Relaxed structures: BaSrSn2Se6

In BaSrSn2Se6, every Ba atom was replaced by Ca or Pb. Each began in the structure of BaSrSn2Se6, and the atoms and the lattice relaxed within its symmetry.

BaSrSn2Se6 (Imm2), unstable to distortion according to a learned potential, relaxed in r2SCAN (VASP):
{"group": "Imm2", "cell": {"a": 7.356, "b": 10.493, "c": 7.533}, "sites": [["Ba", "2b", 0, 0.5, 0.5109], ["Se", "2a", 0, 0, 0.8973], ["Se", "2b", 0, 0.5, 0.0833], ["Se", "8e", 0.2419, 0.1893, 0.2579], ["Sn", "4d", 0, 0.2489, 0.9978], ["Sr", "2a", 0, 0, 0.4813]]}

BaSrSn2Se6 (Imm2), unstable to distortion according to a learned potential, relaxed in PBEsol (VASP):
{"group": "Imm2", "cell": {"a": 7.251, "b": 10.499, "c": 7.478}, "sites": [["Ba", "2b", 0, 0.5, 0.5082], ["Se", "2a", 0, 0, 0.8981], ["Se", "2b", 0, 0.5, 0.0805], ["Se", "8e", 0.2431, 0.1853, 0.2575], ["Sn", "4d", 0, 0.248, 0.9998], ["Sr", "2a", 0, 0, 0.4834]]}

BaSrSn2Se6 (Imm2), unstable to distortion according to a learned potential, relaxed in AM05 (SIESTA):
{"group": "Imm2", "cell": {"a": 7.309, "b": 10.64, "c": 7.569}, "sites": [["Ba", "2b", 0, 0.5, 0.5081], ["Se", "2a", 0, 0, 0.8958], ["Se", "2b", 0, 0.5, 0.0832], ["Se", "8e", 0.243, 0.1834, 0.2576], ["Sn", "4d", 0, 0.2481, 0.9993], ["Sr", "2a", 0, 0, 0.4838]]}

CaSrSn2Se6 (Imm2), unstable to distortion according to a learned potential, relaxed in PBEsol (VASP):
{"group": "Imm2", "cell": {"a": 7.251, "b": 10.532, "c": 7.201}, "sites": [["Ca", "2b", 0, 0.5, 0.5294], ["Se", "2a", 0, 0, 0.9038], ["Se", "2b", 0, 0.5, 0.1202], ["Se", "8e", 0.2438, 0.3269, 0.742], ["Sn", "4d", 0, 0.2525, 0.9995], ["Sr", "2a", 0, 0, 0.4794]]}

CaSrSn2Se6 (Imm2), unstable to distortion according to a learned potential, relaxed in AM05 (SIESTA):
{"group": "Imm2", "cell": {"a": 7.324, "b": 10.659, "c": 7.274}, "sites": [["Ca", "2b", 0, 0.5, 0.5299], ["Se", "2a", 0, 0, 0.9002], ["Se", "2b", 0, 0.5, 0.1235], ["Se", "8e", 0.244, 0.3288, 0.7421], ["Sn", "4d", 0, 0.2527, 0.9996], ["Sr", "2a", 0, 0, 0.4789]]}

PbSrSn2Se6 (Imm2), unstable to distortion according to a learned potential, relaxed in PBEsol (VASP):
{"group": "Imm2", "cell": {"a": 7.258, "b": 10.431, "c": 7.366}, "sites": [["Pb", "2b", 0, 0.5, 0.5389], ["Se", "2a", 0, 0, 0.8974], ["Se", "2b", 0, 0.5, 0.1066], ["Se", "8e", 0.249, 0.3232, 0.7456], ["Sn", "4d", 0, 0.2505, 0.9961], ["Sr", "2a", 0, 0, 0.4827]]}

PbSrSn2Se6 (Imm2), unstable to distortion according to a learned potential, relaxed in AM05 (SIESTA):
{"group": "Imm2", "cell": {"a": 7.346, "b": 10.605, "c": 7.414}, "sites": [["Pb", "2b", 0, 0.5, 0.5371], ["Se", "2a", 0, 0, 0.8956], ["Se", "2b", 0, 0.5, 0.1081], ["Se", "8e", 0.2492, 0.3253, 0.7462], ["Sn", "4d", 0, 0.2502, 0.9964], ["Sr", "2a", 0, 0, 0.4818]]}
